Relaxed structures: CoPt4Ni3

In CoPt4Ni3, every Co atom was replaced by Mn or Pd. Each began in the structure of CoPt4Ni3, and the atoms and the lattice relaxed within its symmetry.

CoPt4Ni3 (I4/mmm), spin-polarized, relaxed in PBEsol (VASP):
{"group": "I4/mmm", "cell": {"a": 3.784, "c": 14.381}, "sites": [["Co", "2a", 0, 0, 0], ["Ni", "2b", 0, 0, 0.5], ["Ni", "4e", 0, 0, 0.251], ["Pt", "8g", 0, 0.5, 0.1246]]}

CoPt4Ni3 (I4/mmm), spin-polarized, relaxed in r2SCAN (VASP):
{"group": "I4/mmm", "cell": {"a": 3.828, "c": 14.45}, "sites": [["Co", "2a", 0, 0, 0], ["Ni", "2b", 0, 0, 0.5], ["Ni", "4e", 0, 0, 0.2512], ["Pt", "8g", 0, 0.5, 0.1254]]}

MnPt4Ni3 (I4/mmm), spin-polarized, relaxed in r2SCAN (VASP) (doubtful):
{"group": "I4/mmm", "cell": {"a": 3.845, "c": 14.649}, "sites": [["Mn", "2a", 0, 0, 0], ["Ni", "2b", 0, 0, 0.5], ["Ni", "4e", 0, 0, 0.2517], ["Pt", "8g", 0, 0.5, 0.1278]]}
